Zr2Si3CGe4 (R3m)

Zr2Si3CGe4 was derived from Sn2Si3CGe4 (R3m; itself made from SiGe by substitution) by replacing Sn by Zr.

The geometry is from PBEsol (VASP, 520 eV cutoff) under symmetry constraints. Values from the machine-learned potential PET-MAD-S 1.6 follow a separate relaxation.

Computing times, on virtual CPUs of a shared server
Method | k-points | One run
PBEsol (VASP) | 9×9×9 | 3.9 min on 4 CPUs
r2SCAN (VASP) | 9×9×9 | 13 min on 4 CPUs
PET-MAD-S 1.6 | n/a | under 1 s on 1 CPU
One run is the wall time to compute the 10-atom cell from scratch, at fixed geometry with those k-points, plus any analysis of its bands, orbitals and charges, which differs between methods.

The cell's proportions changed by 56% as it relaxed. A machine-learned potential finds that this structure, once disturbed, distorts and gains at least 231 meV per atom. The density of states is a broadened average over interpolated bands, and can be 20% or more from the value at the Fermi level itself. In a related crystal, the density of states at E_F still moved on a denser k-mesh. The formation energy's elemental references include diamond-cubic C.

The crystal is trigonal (R3m). Its primitive cell in extended XYZ format, in Å:
10
Lattice="-3.1431 0 0 1.5715 -2.722 0 1.5715 0.9073 20.4555" pbc="T T T"
C -1.572 -0.907 7.058
Si 1.572 -0.907 16.686
Si 0 -1.815 7.666
Si -1.572 -0.907 5.162
Ge 1.572 -0.907 19.083
Ge 0 0 14.938
Ge 0 -1.815 10.068
Ge 0 0 3.471
Zr 0 0 0.785
Zr 0 0 12.246

Formation energy (eV/atom): PBEsol gives 0.149, PET-MAD-S 1.6 gives 0.243
Volume per atom (Å³): PBEsol gives 17.50, PET-MAD-S 1.6 gives 18.28
Density of states at E_F (states/eV per atom): PBEsol gives 0.51

It has no band gap in PBEsol, and the states at the Fermi level are mainly Zr d and Ge p.

At 0 K, PET-MAD-S 1.6 finds it unstable, with imaginary vibration at the zone centre (down to 42i cm⁻¹). In PBEsol it is unstable against its elements.